PbCdF4 (P4/mmm)

The starting structure is that of CdF2 (Fm-3m), with 1/2 of the Cd replaced by Pb in one ordered arrangement.

Method
VASP relaxed the cell in PBE, with PBE PAW potentials (F, Cd, Pb_d), a 520 eV cutoff, Gaussian smearing of 0.02 eV. That geometry also served for G0W0@LDA (ABINIT). A copy was also relaxed with the machine-learned potential SevenNet-l3i5.

Computing times, on virtual CPUs of a shared server
Method | k-points | One run
PBE (VASP) | 7×7×5 | not given
GLLB-SC (GPAW) | 7×7×5 | 36 s on 2 CPUs
HSE06@PBE (GPAW) | 4×4×3 | 92 s on 2 CPUs
G0W0@LDA (ABINIT) | 3×3×2 | not given
SevenNet-l3i5 | n/a | under 1 s on 1 CPU
One run is the wall time to compute the 6-atom cell from scratch, at fixed geometry with those k-points, plus any analysis of its bands, orbitals and charges, which differs between methods.

A machine-learned potential finds that this structure, once disturbed, distorts and gains at least 12 meV per atom. The G0W0@LDA k-mesh misses a band edge, which was reached by a step of 0.11 eV along the PBE bands. Spin-orbit coupling is left out of the properties listed below, though the crystal holds Pb.

Structure
The crystal is tetragonal (P4/mmm). Its primitive cell in POSCAR format:
PbCdF4
1.0
2.8476 0 2.8476
2.8476 0 -2.8476
0 5.8215 0
F Cd Pb
4 1 1
Direct
0.5 0 0.2313
0.5 0 0.7687
0 0.5 0.7687
0 0.5 0.2313
0 0 0
0.5 0.5 0.5

Properties
Band gap (eV): PBE gives 2.93, G0W0@LDA gives 5.22
Formation energy (eV/atom): PBE gives −2.271, SevenNet-l3i5 gives −2.315
Volume per atom (Å³): PBE gives 15.73, SevenNet-l3i5 gives 15.83
Mean static permittivity: PBE gives 16.1
Bulk modulus (GPa): PBE gives 79, SevenNet-l3i5 gives 76
Harmonic-mean electron mass (m_e): PBE gives 0.499

In PBE the gap is indirect; the valence edge is mainly F p and Pb s.

Stability
At 0 K, PBE finds no imaginary vibration at the zone centre, though SevenNet-l3i5 finds it unstable, with imaginary vibration in a supercell of 48 atoms (down to 93i cm⁻¹).